Relaxed structures: Ti3Sn

In Ti3Sn, a fraction x of the Sn atoms was replaced by Pb. Every composition used one cell of 8 atoms with 2 of these sites, and the atoms and the lattice relaxed.

Ti3Sn (Cmcm), relaxed in BEEF-vdW (VASP):
{"group": "Cmcm", "cell": {"a": 5.774, "b": 10.503, "c": 4.75}, "sites": [["Sn", "4c", 0, 0.3325, 0.25], ["Ti", "4c", 0, 0.1764, 0.75], ["Ti", "8g", 0.2412, 0.0736, 0.25]]}

Ti6SnPb (Amm2), relaxed in BEEF-vdW (VASP):
{"group": "Amm2", "cell": {"a": 4.777, "b": 5.819, "c": 10.57}, "sites": [["Pb", "2b", 0.5, 0, 0.6678], ["Sn", "2a", 0, 0, 0.3324], ["Ti", "2a", 0, 0, 0.8269], ["Ti", "2b", 0.5, 0, 0.1762], ["Ti", "4d", 0, 0.2373, 0.0721], ["Ti", "4e", 0.5, 0.2405, 0.9262]]}

Ti6SnPb (Amm2), relaxed in r2SCAN+SOC (our DFT code):
{"group": "Amm2", "cell": {"a": 4.759, "b": 5.757, "c": 10.535}, "sites": [["Pb", "2b", 0.5, 0, 0.6676], ["Sn", "2a", 0, 0, 0.3327], ["Ti", "2a", 0, 0, 0.8233], ["Ti", "2b", 0.5, 0, 0.1791], ["Ti", "4d", 0, 0.2382, 0.0719], ["Ti", "4e", 0.5, 0.2409, 0.9268]]}

Ti6SnPb (Amm2), relaxed in HSE06 (our DFT code):
{"group": "Amm2", "cell": {"a": 4.745, "b": 5.725, "c": 10.533}, "sites": [["Pb", "2b", 0.5, 0, 0.6681], ["Sn", "2a", 0, 0, 0.3324], ["Ti", "2a", 0, 0, 0.822], ["Ti", "2b", 0.5, 0, 0.1807], ["Ti", "4d", 0, 0.2398, 0.0707], ["Ti", "4e", 0.5, 0.2423, 0.9277]]}

Ti6SnPb (Amm2), relaxed in HISS (our DFT code):
{"group": "Amm2", "cell": {"a": 4.737, "b": 5.693, "c": 10.495}, "sites": [["Pb", "2b", 0.5, 0, 0.6687], ["Sn", "2a", 0, 0, 0.332], ["Ti", "2a", 0, 0, 0.8209], ["Ti", "2b", 0.5, 0, 0.1814], ["Ti", "4d", 0, 0.2413, 0.0701], ["Ti", "4e", 0.5, 0.2438, 0.9284]]}

Ti3Pb (Cmcm), relaxed in BEEF-vdW (VASP):
{"group": "Cmcm", "cell": {"a": 5.87, "b": 10.637, "c": 4.802}, "sites": [["Pb", "4c", 0, 0.3321, 0.25], ["Ti", "4c", 0, 0.1724, 0.75], ["Ti", "8g", 0.2364, 0.0723, 0.25]]}

Ti3Pb (Cmcm), relaxed in r2SCAN+SOC (our DFT code):
{"group": "Cmcm", "cell": {"a": 5.787, "b": 10.577, "c": 4.783}, "sites": [["Pb", "4c", 0, 0.3324, 0.25], ["Ti", "4c", 0, 0.1767, 0.75], ["Ti", "8g", 0.2374, 0.0721, 0.25]]}

Ti3Pb (Cmcm), relaxed in HISS (our DFT code):
{"group": "Cmcm", "cell": {"a": 5.729, "b": 10.538, "c": 4.764}, "sites": [["Pb", "4c", 0, 0.3311, 0.25], ["Ti", "4c", 0, 0.179, 0.75], ["Ti", "8g", 0.2408, 0.0702, 0.25]]}
